Relaxed structures: InGaSTe

In InGaSTe, one Te atom in 8 (4-fold site) was replaced by Cl or Bi. All runs used one cell of 32 atoms, in which the atoms and the lattice relaxed.

Cl substituting for Te (4-fold site) in InGaSTe (Pm), 1 in 8, relaxed in PBEsol:
32
Lattice="4.5033 8.0246 -0.0564 4.5033 -8.0246 -0.0564 -4.4188 0 -10.8593" pbc="T T T"
Ga 0.596 0.024 -9.568
Ga 5.077 0.001 -9.601
Ga 0.596 3.988 -9.568
Ga 0.574 -4.013 -9.545
S 1.946 -1.995 -9.366
S 1.953 2.006 -9.357
S -2.558 -2.018 -9.31
S -2.566 2.006 -9.322
S 4.402 0.001 -7.364
S -0.101 -4.013 -7.308
S -0.113 -0.005 -7.343
S -0.113 4.017 -7.343
In 2.785 -6.018 -7.013
In 2.805 -2.004 -7.003
In 2.812 2.006 -7.01
In 2.805 6.016 -7.003
In 2.104 -6.018 -4.294
In 2.053 -2.007 -4.3
In 2.082 2.006 -4.315
In 2.053 6.02 -4.3
Te 4.483 -4.033 -3.888
Te -0.02 0.021 -3.832
Te 4.583 0.042 -3.728
Te 4.583 3.97 -3.728
Te 6.781 -1.957 -1.493
Cl 7.273 2.006 -1.481
Te 2.278 -2.055 -1.436
Te 2.242 2.006 -1.447
Ga 4.264 -3.965 -1.143
Ga -0.24 -0.048 -1.087
Ga 3.993 -0.04 -1.029
Ga 3.993 4.052 -1.029

Bi substituting for Te (4-fold site) in InGaSTe (Pm), 1 in 8, spin-polarized, relaxed in PBEsol:
32
Lattice="4.716 8.1153 -0.0392 4.716 -8.1153 -0.0392 -4.6467 0 -10.6325" pbc="T T T"
Ga 0.679 -4.028 -9.398
Ga -4.037 -0.029 -9.359
Ga 0.602 -0.048 -9.379
Ga 0.602 4.106 -9.379
S 1.99 -2.001 -9.075
S -2.75 2.029 -9.085
S 1.883 2.029 -9.103
S -2.726 -2.057 -9.036
S -0.145 -4.065 -7.201
S -0.194 -0.01 -7.191
S 4.571 0.007 -7.24
S -0.194 4.068 -7.191
In -1.691 -2.056 -6.753
In 3.025 -2.002 -6.793
In -1.744 2.029 -6.816
In 3.052 2.029 -6.834
In 2.168 -6.086 -4.211
In 2.071 -2.001 -4.177
In 2.018 2.029 -4.226
In 2.071 6.058 -4.177
Te 4.861 0.01 -3.762
Te 4.861 4.048 -3.762
Te 4.765 -4.074 -3.688
Te 0.049 0.017 -3.649
Te 7.284 -2.081 -1.43
Te 2.568 -1.976 -1.39
Te 2.547 2.029 -1.44
Bi 7.111 2.029 -1.265
Ga 4.329 0.049 -1.105
Ga 8.947 0.009 -1.057
Ga 4.329 4.009 -1.105
Ga 4.231 -4.066 -1.018
